Relaxed structures: BNH5Cl

In BNH5Cl, every Cl atom was replaced by F, Br or I. Each began in the structure of BNH5Cl, and the atoms and the lattice relaxed within its symmetry.

BNH5Cl (Cmc21), relaxed in HSE06+D3 (VASP):
{"group": "Cmc2_1", "cell": {"a": 6.64, "b": 5.936, "c": 8.134}, "sites": [["B", "4a", 0, 0.1535, 0.9299], ["Cl", "4a", 0, 0.3538, 0.1115], ["H", "4a", 0, 0.2051, 0.4058], ["H", "8b", 0.1243, 0.1258, 0.5704], ["H", "8b", 0.1518, 0.1832, 0.8524], ["N", "4a", 0, 0.0925, 0.5007]]}

BNH5Cl (Cmc21), relaxed in rev-vdW-DF2 (VASP):
{"group": "Cmc2_1", "cell": {"a": 6.585, "b": 5.877, "c": 8.076}, "sites": [["B", "4a", 0, 0.1569, 0.928], ["Cl", "4a", 0, 0.3615, 0.1134], ["H", "4a", 0, 0.2085, 0.4053], ["H", "8b", 0.1269, 0.1252, 0.5725], ["H", "8b", 0.1545, 0.1877, 0.8503], ["N", "4a", 0, 0.0918, 0.5011]]}

BNH5Cl (Cmc21), relaxed in r2SCAN+D3(BJ) (VASP):
{"group": "Cmc2_1", "cell": {"a": 6.56, "b": 5.834, "c": 8.051}, "sites": [["B", "4a", 0, 0.1558, 0.928], ["Cl", "4a", 0, 0.3609, 0.1132], ["H", "4a", 0, 0.2104, 0.4059], ["H", "8b", 0.126, 0.1274, 0.5719], ["H", "8b", 0.1541, 0.1867, 0.8507], ["N", "4a", 0, 0.0941, 0.5011]]}

BNH5Cl (Cmc21), relaxed in r2SCAN+rVV10 (VASP):
{"group": "Cmc2_1", "cell": {"a": 6.561, "b": 5.824, "c": 8.072}, "sites": [["B", "4a", 0, 0.1544, 0.9278], ["Cl", "4a", 0, 0.3602, 0.1128], ["H", "4a", 0, 0.2127, 0.4064], ["H", "8b", 0.1262, 0.1289, 0.572], ["H", "8b", 0.1543, 0.1854, 0.8506], ["N", "4a", 0, 0.0957, 0.5011]]}

BNH5Cl (Cmc21), relaxed in LDA (SIESTA):
{"group": "Cmc2_1", "cell": {"a": 6.296, "b": 5.732, "c": 7.615}, "sites": [["B", "4a", 0, 0.1653, 0.9288], ["Cl", "4a", 0, 0.3756, 0.1222], ["H", "4a", 0, 0.2051, 0.3962], ["H", "8b", 0.1354, 0.1233, 0.5787], ["H", "8b", 0.1641, 0.201, 0.8432], ["N", "4a", 0, 0.086, 0.5021]]}

BNH5F (Cmc21), unstable to distortion according to a learned potential, relaxed in HSE06+D3 (VASP) (doubtful: two programs disagree under rev-vdW-DF2):
{"group": "Cmc2_1", "cell": {"a": 6.943, "b": 5.08, "c": 7.361}, "sites": [["B", "4a", 0, 0.1718, 0.9494], ["F", "4a", 0, 0.3093, 0.1204], ["H", "4a", 0, 0.235, 0.3732], ["H", "8b", 0.1175, 0.1909, 0.565], ["H", "8b", 0.1452, 0.2208, 0.8637], ["N", "4a", 0, 0.1327, 0.4929]]}

BNH5F (Cmc21), unstable to distortion according to a learned potential, relaxed in rev-vdW-DF2 (VASP) (doubtful: two programs disagree under rev-vdW-DF2):
{"group": "Cmc2_1", "cell": {"a": 6.852, "b": 5.095, "c": 7.346}, "sites": [["B", "4a", 0, 0.1706, 0.9466], ["F", "4a", 0, 0.3136, 0.1187], ["H", "4a", 0, 0.24, 0.375], ["H", "8b", 0.1203, 0.1898, 0.5688], ["H", "8b", 0.1483, 0.2179, 0.8603], ["N", "4a", 0, 0.1332, 0.4947]]}

BNH5F (Cmc21), unstable to distortion according to a learned potential, relaxed in r2SCAN+D3(BJ) (VASP) (doubtful: two programs disagree under rev-vdW-DF2):
{"group": "Cmc2_1", "cell": {"a": 6.776, "b": 5.006, "c": 7.317}, "sites": [["B", "4a", 0, 0.1696, 0.9463], ["F", "4a", 0, 0.3125, 0.1185], ["H", "4a", 0, 0.2471, 0.3762], ["H", "8b", 0.1205, 0.1947, 0.5687], ["H", "8b", 0.1488, 0.218, 0.8602], ["N", "4a", 0, 0.1383, 0.4946]]}

BNH5F (Cmc21), unstable to distortion according to a learned potential, relaxed in LDA (SIESTA):
{"group": "Cmc2_1", "cell": {"a": 6.493, "b": 4.911, "c": 6.895}, "sites": [["B", "4a", 0, 0.1885, 0.9472], ["F", "4a", 0, 0.3373, 0.1276], ["H", "4a", 0, 0.2325, 0.3652], ["H", "8b", 0.1286, 0.1813, 0.5767], ["H", "8b", 0.1581, 0.2429, 0.852], ["N", "4a", 0, 0.1196, 0.4959]]}

BNH5Br (Cmc21), relaxed in HSE06+D3 (VASP):
{"group": "Cmc2_1", "cell": {"a": 6.838, "b": 6.181, "c": 8.332}, "sites": [["B", "4a", 0, 0.1525, 0.9273], ["Br", "4a", 0, 0.3665, 0.1187], ["H", "4a", 0, 0.1914, 0.4069], ["H", "8b", 0.1209, 0.1133, 0.5671], ["H", "8b", 0.1481, 0.183, 0.8536], ["N", "4a", 0, 0.0819, 0.499]]}

BNH5Br (Cmc21), relaxed in rev-vdW-DF2 (VASP):
{"group": "Cmc2_1", "cell": {"a": 6.777, "b": 6.107, "c": 8.279}, "sites": [["B", "4a", 0, 0.1523, 0.9247], ["Br", "4a", 0, 0.3729, 0.1198], ["H", "4a", 0, 0.1991, 0.4076], ["H", "8b", 0.1236, 0.1151, 0.5696], ["H", "8b", 0.151, 0.1837, 0.8511], ["N", "4a", 0, 0.0843, 0.4998]]}

BNH5Br (Cmc21), relaxed in r2SCAN+D3(BJ) (VASP):
{"group": "Cmc2_1", "cell": {"a": 6.757, "b": 6.06, "c": 8.267}, "sites": [["B", "4a", 0, 0.1493, 0.9245], ["Br", "4a", 0, 0.371, 0.1185], ["H", "4a", 0, 0.203, 0.4089], ["H", "8b", 0.1227, 0.1186, 0.5694], ["H", "8b", 0.1504, 0.1804, 0.8513], ["N", "4a", 0, 0.0881, 0.5]]}

BNH5Br (Cmc21), relaxed in LDA (SIESTA):
{"group": "Cmc2_1", "cell": {"a": 6.52, "b": 5.953, "c": 7.789}, "sites": [["B", "4a", 0, 0.1581, 0.9254], ["Br", "4a", 0, 0.3849, 0.1266], ["H", "4a", 0, 0.1993, 0.3997], ["H", "8b", 0.131, 0.1155, 0.5769], ["H", "8b", 0.1594, 0.1928, 0.8431], ["N", "4a", 0, 0.0813, 0.5015]]}

BNH5I (Cmc21), relaxed in HSE06+D3 (VASP):
{"group": "Cmc2_1", "cell": {"a": 7.216, "b": 6.565, "c": 8.634}, "sites": [["B", "4a", 0, 0.1362, 0.9237], ["H", "4a", 0, 0.1881, 0.4125], ["H", "8b", 0.1147, 0.1081, 0.5653], ["H", "8b", 0.141, 0.1638, 0.8536], ["I", "4a", 0, 0.3706, 0.1204], ["N", "4a", 0, 0.0811, 0.499]]}

BNH5I (Cmc21), relaxed in rev-vdW-DF2 (VASP):
{"group": "Cmc2_1", "cell": {"a": 7.152, "b": 6.475, "c": 8.502}, "sites": [["B", "4a", 0, 0.1438, 0.921], ["H", "4a", 0, 0.1882, 0.4123], ["H", "8b", 0.1172, 0.1028, 0.5683], ["H", "8b", 0.1436, 0.1724, 0.8501], ["I", "4a", 0, 0.3841, 0.1236], ["N", "4a", 0, 0.0761, 0.4997]]}

BNH5I (Cmc21), relaxed in r2SCAN+D3(BJ) (VASP):
{"group": "Cmc2_1", "cell": {"a": 7.168, "b": 6.448, "c": 8.49}, "sites": [["B", "4a", 0, 0.1389, 0.9203], ["H", "4a", 0, 0.1927, 0.4147], ["H", "8b", 0.1157, 0.1059, 0.5688], ["H", "8b", 0.1423, 0.1666, 0.8497], ["I", "4a", 0, 0.3815, 0.1209], ["N", "4a", 0, 0.0802, 0.5005]]}

BNH5I (Cmc21), relaxed in r2SCAN+rVV10 (VASP):
{"group": "Cmc2_1", "cell": {"a": 7.172, "b": 6.441, "c": 8.497}, "sites": [["B", "4a", 0, 0.138, 0.9199], ["H", "4a", 0, 0.1942, 0.4152], ["H", "8b", 0.1157, 0.1066, 0.5691], ["H", "8b", 0.1425, 0.1658, 0.8494], ["I", "4a", 0, 0.3817, 0.1205], ["N", "4a", 0, 0.0811, 0.5007]]}

BNH5I (Cmc21), relaxed in LDA (SIESTA):
{"group": "Cmc2_1", "cell": {"a": 6.941, "b": 6.337, "c": 7.989}, "sites": [["B", "4a", 0, 0.1452, 0.9206], ["H", "4a", 0, 0.1921, 0.4069], ["H", "8b", 0.123, 0.1043, 0.5772], ["H", "8b", 0.1505, 0.1753, 0.8407], ["I", "4a", 0, 0.3927, 0.1275], ["N", "4a", 0, 0.0756, 0.5025]]}

BNH5Br (Cmc21), held on the lattice of BNH5Cl, relaxed in HSE06+D3 (VASP):
{"group": "Cmc2_1", "cell": {"a": 6.641, "b": 5.937, "c": 8.132}, "sites": [["B", "4a", 0, 0.1592, 0.9262], ["Br", "4a", 0, 0.3781, 0.1235], ["H", "4a", 0, 0.1979, 0.405], ["H", "8b", 0.1244, 0.1158, 0.5689], ["H", "8b", 0.152, 0.1921, 0.8509], ["N", "4a", 0, 0.0834, 0.499]]}

BNH5Br (Cmc21), held on the lattice of BNH5Cl, relaxed in rev-vdW-DF2 (VASP):
{"group": "Cmc2_1", "cell": {"a": 6.585, "b": 5.877, "c": 8.076}, "sites": [["B", "4a", 0, 0.1627, 0.9241], ["Br", "4a", 0, 0.3864, 0.1257], ["H", "4a", 0, 0.2013, 0.4046], ["H", "8b", 0.1271, 0.1144, 0.5709], ["H", "8b", 0.1549, 0.1971, 0.8488], ["N", "4a", 0, 0.0823, 0.4993]]}

BNH5Br (Cmc21), held on the lattice of BNH5Cl, relaxed in r2SCAN+D3(BJ) (VASP):
{"group": "Cmc2_1", "cell": {"a": 6.558, "b": 5.832, "c": 8.06}, "sites": [["B", "4a", 0, 0.16, 0.924], ["Br", "4a", 0, 0.3844, 0.1248], ["H", "4a", 0, 0.2047, 0.4057], ["H", "8b", 0.1263, 0.1179, 0.5705], ["H", "8b", 0.1544, 0.1943, 0.8492], ["N", "4a", 0, 0.0859, 0.4995]]}

BNH5Br (Cmc21), held on the lattice of BNH5Cl, relaxed in LDA (SIESTA):
{"group": "Cmc2_1", "cell": {"a": 6.297, "b": 5.732, "c": 7.616}, "sites": [["B", "4a", 0, 0.1676, 0.9245], ["Br", "4a", 0, 0.3979, 0.131], ["H", "4a", 0, 0.2026, 0.3975], ["H", "8b", 0.1355, 0.115, 0.5784], ["H", "8b", 0.1642, 0.2049, 0.841], ["N", "4a", 0, 0.0798, 0.5013]]}
